Crystal record: Ta2NbVSi2 (P3m1)

Ta2NbVSi2 was derived from TaNbC (P3m1; itself made from Ta2C by substitution) by making a 2 + 2 superlattice of Nb and V (0001) planes, then replacing C by Si.

We optimised the atoms and lattice with plane-wave PBE in GPAW, keeping the symmetry. For comparison we relaxed it with the machine-learned potential PET-OMat-S.

Computing times, on virtual CPUs of a shared server
Method | k-points | One run
PBE (GPAW) | 11×11×2 | 2 min on 8 CPUs
TPSS (Quantum ESPRESSO) | 11×11×2 | not given
PET-OMat-S | n/a | under 1 s on 1 CPU
One run is the wall time to compute the 12-atom cell from scratch, at fixed geometry with those k-points, plus any analysis of its bands, orbitals and charges, which differs between methods.

The density of states is a broadened average over interpolated bands, and can be 20% or more from the value at the Fermi level itself.

The crystal is trigonal (P3m1). Its primitive cell in extended XYZ format, in Å:
12
Lattice="3.2914 0 0 -1.6457 2.8504 0 0 0 21.6481" pbc="T T T"
Si 0 0 5.457
Si 0 0 10.695
Si 0 0 16.275
Si 0 0 0.212
V 1.646 0.95 1.739
V 1.646 0.95 6.984
Nb 1.646 0.95 12.416
Nb 1.646 0.95 17.995
Ta 0 1.9 3.704
Ta 0 1.9 8.947
Ta 0 1.9 14.53
Ta 0 1.9 20.11

At 0 K, PET-OMat-S finds no imaginary vibration in a supercell of 48 atoms. In PBE it is unstable against its elements.

Method | Formation energy (eV/atom) | Volume per atom (Å³) | Bulk modulus (GPa) | Density of states within 0.4 eV of E_F (states/eV per atom)
PBE | 0.021 | 16.92 | n/a | 0.56
PET-OMat-S | 0.026 | 16.88 | 159 | n/a

It has no band gap in PBE, and the states at the Fermi level are mainly Ta d and V d.